Crystal record: TmFeSi2 (Immm)

The starting structure is that of HfFeSi2 (Immm), with Hf replaced by Tm.

Method
VASP relaxed the atoms and the lattice in PBE, with PBE PAW potentials (Si, Fe_pv, Tm_3), a 520 eV cutoff, Gaussian smearing of 0.1 eV and 5×5×5 k-points along the computed cell's own vectors. The spins are collinear and spin–orbit coupling is left out, so no moment has an orbital part. An atom's moment is the part within a sphere round it, so the atoms' moments needn't add up to the cell's. In a test, such moments on V to Ni lay typically 0.2 to 0.4 μB from measured ordered moments. In a test, a search of spin orders like the one below ended with antiparallel spins for three in four known antiferromagnets, and with parallel ones for seven in eight ferromagnets.

Computing times, on virtual CPUs of a shared server
Method | k-points | Work | Runs | Total CPU time
PBE (VASP) | 5×5×5 | 1 cell of 24 atoms, relaxed | 4 | 21 h
A total includes any relaxation, mostly from another method's geometry, and further runs for band edges, spin states, other properties or references, whose cells and meshes can differ.

The 4f electrons of Tm are frozen in the core, as in Tm³⁺, so no computed moment includes theirs. By Hund's rules the free ion has 7 μB, from spin and orbit together, and a crystal's field can lower that. The PBE formation energy is against the pure elements, each relaxed by the same method, and has no fitted corrections. In a test on known compounds, such values lay typically 0.05 eV per atom from measured enthalpies, and over 0.18 in one case of ten. It doesn't show whether the crystal is stable against other compounds.

Structure
The crystal is orthorhombic (Immm). Its 24-atom cell in fractional coordinates:
a, b, c = 5.204, 7.966, 10.139 Å; α, β, γ = 113.13°, 104.87°, 90°
Si 0.8567 0.7092 0.7133
Si 0.1433 0.2908 0.2867
Si 0.1433 0.9959 0.2867
Si 0.8567 0.0041 0.7133
Si 0.2957 0.7957 0.5913
Si 0.7043 0.2043 0.4087
Si 0.2448 0 0
Si 0.7552 0 0
Si 0.7536 0.5 0
Si 0.2846 0.2846 0.5693
Si 0.2464 0.5 0
Si 0.7154 0.7154 0.4307
Fe 0 0.2448 0
Fe 0 0 0.5
Fe 0.5 0.5 0.5
Fe 0 0.5 0.5
Fe 0 0.7552 0
Fe 0.5 0 0.5
Tm 0.4055 0.1617 0.811
Tm 0.5945 0.8383 0.189
Tm 0.5945 0.3507 0.189
Tm 0.4055 0.6493 0.811
Tm 0.8577 0.3577 0.7154
Tm 0.1423 0.6423 0.2846

Spin moments in μB, without the 4f electrons of Tm, in the same order of atoms:
PBE: −0.02 −0.02 −0.02 −0.02 −0.02 −0.02 0.01 0.01 0.00 −0.02 0.00 −0.02 −0.54 1.07 1.07 1.07 −0.54 1.07 −0.04 −0.04 −0.04 −0.04 −0.08 −0.08

Results
Net spin moment of the 24-atom cell, without the 4f electrons of Tm: PBE gives 2.66 μB
Formation energy: PBE gives −0.585 eV/atom
Volume: PBE gives 15.47 Å³ per atom

In PBE the state given has antiparallel spins that don't cancel, and no gap or one of under 0.1 eV. Its spins started with sizes of 3 μB on Fe. The crystal was first relaxed from a start with parallel spins, and two other patterns of signs were then tried at that geometry. The first state is the one given. The nearest other had antiparallel spins that cancel, and lay 42 meV per atom of Fe above it. An order that wasn't tried may lie lower. The relaxation kept the symmetry of the atoms and their starting spins. Any distortions of under 0.02 Å were then averaged out.